KMg2BO3Cl2 (R32)

KMg2BO3Cl2 was modelled from KZn2BO3Cl2 (R32) by replacing Zn by Mg.

Structure relaxed by HSE06 in our DFT code. Relaxed separately: r2SCAN (our DFT code) and the machine-learned potential SevenNet-l3i5+D3(BJ).

Computing times, on virtual CPUs of a shared AMD EPYC server
Method | k-points | One run
HSE06 (our DFT code) | 6×6×6 | 51 s on 4 CPUs
r2SCAN (our DFT code) | 6×6×6 | 61 s on 1 CPU
MS-B86bl (VASP) | 6×6×6 | not given
SCAN (GPAW) | 6×6×6 | not given
DD-RSH-CAM (VASP) | 3×3×3 | not given
HSE06+BSE (VASP) | 5×5×5 | not given
SevenNet-l3i5+D3(BJ) | n/a | under 1 s on 1 CPU
One run is the wall time to compute the 9-atom cell from scratch, at fixed geometry with those k-points, plus any analysis of its bands, orbitals and charges, which differs between methods. One run of DD-RSH-CAM (VASP) leaves out the run for its permittivity. The time of a method with +BSE in its name includes its semilocal bands and screening, but not the run whose gap it borrows.

data_KMg2BO3Cl2
_symmetry_space_group_name_H-M 'R32'
_symmetry_Int_Tables_number 155
_cell_length_a 4.939
_cell_length_b 4.939
_cell_length_c 27.639
_cell_angle_alpha 90
_cell_angle_beta 90
_cell_angle_gamma 120
loop_
_atom_site_label
_atom_site_fract_x
_atom_site_fract_y
_atom_site_fract_z
B1 0 0 0.5
O1 0 0.2779 0.5
Cl1 0 0 0.2788
K1 0 0 0
Mg1 0 0 0.1938

K has 6 Cl at 3.23 Å; Mg has 1 Cl at 2.35 and 3 O at 1.95 Å; B has 3 O at 1.37 Å.

At 0 K, HSE06 finds no imaginary vibration at the zone centre, though SevenNet-l3i5+D3(BJ) finds a vibration that is very soft or unstable.

Property | Method and value
Band gap (eV) | HSE06 gives 6.42, r2SCAN gives 5.37
Formation energy (eV/atom) | HSE06 gives −2.497, r2SCAN gives −2.600, SevenNet-l3i5+D3(BJ) gives −2.434
Volume per atom (Å³) | HSE06 gives 21.62, r2SCAN gives 21.34, SevenNet-l3i5+D3(BJ) gives 21.20
Bulk modulus (GPa) | SevenNet-l3i5+D3(BJ) gives 27
Harmonic-mean electron mass (m_e) | r2SCAN gives 0.518
Harmonic-mean hole mass (m_e) | r2SCAN gives 3.95

The hybrid DD-RSH-CAM in the program VASP disagrees on the band gap, giving 9.31 eV. Excitons were added by the Bethe-Salpeter equation (HSE06+BSE, in VASP), on PBEsol bands moved rigidly to the gap of HSE06. In tests, such excitons' binding energies lay up to 35% above those of published calculations. The ions are held still. In a polar crystal their screening weakens the real binding, at times severalfold if it is well under 1 eV. The equation's k-mesh and limited bands can put its refractive index 5% off, or 10% near the absorption edge. HSE06's gap is often 1 to 3 eV too narrow in a wide-gap crystal, and about 1 eV in a thin film, which puts the excitons too low by as much, and an index up to 15% too high. In HSE06+BSE, the lowest direct exciton's binding energy is 1.35 eV, the lowest bright exciton's energy is 5.34 eV and the mean refractive index at 589 nm is 1.60. The binding energy counts from the smallest direct gap, and that exciton is bright.